Relaxed structures: Co2AlPb2

Films of Co2AlPb2 with (10-10) faces were cut to different thicknesses. Each has the bulk's composition, and bare surfaces. Indices refer to the conventional cell of the ordered crystal (P-3m1). The in-plane lattice was held at the bulk's, and all atoms relaxed.

The (10-10) surface of Co2AlPb2 (P-3m1), 3.5 Å film, relaxed in LDA (Quantum ESPRESSO):
5
Lattice="3.9841 0 0 0 6.609 0 0 0 15.3055" pbc="T T F"
Pb 0 3.304 6.148
Al 1.992 0 7.653
Co 0 1.205 7.653
Co 0 5.404 7.652
Pb 0 3.305 9.158

The (10-10) surface of Co2AlPb2 (P-3m1), 6.9 Å film, relaxed in LDA (Quantum ESPRESSO):
10
Lattice="3.9841 0 0 0 6.609 0 0 0 18.7636" pbc="T T F"
Pb 0 2.222 6.549
Co 0 6.313 6.663
Al 1.992 0.104 7.715
Pb 0 4.557 8.684
Co 0 0.785 8.827
Co 1.992 5.824 9.936
Pb 1.992 2.052 10.08
Al 0 6.505 11.049
Co 1.992 0.296 12.1
Pb 1.992 4.387 12.214

The (10-10) surface of Co2AlPb2 (P-3m1), 10.4 Å film, relaxed in LDA (Quantum ESPRESSO):
15
Lattice="3.9841 0 0 0 6.609 0 0 0 22.2218" pbc="T T F"
Pb 0 2.237 6.572
Co 0 6.302 6.663
Al 1.992 0.138 7.704
Pb 0 4.632 8.73
Co 0 0.791 8.84
Pb 1.992 2.118 9.999
Co 1.992 5.967 9.963
Al 0 0 11.111
Pb 1.992 4.491 12.222
Co 1.992 0.642 12.258
Co 0 5.818 13.381
Pb 0 1.977 13.492
Al 1.992 6.471 14.518
Co 0 0.307 15.559
Pb 0 4.372 15.649
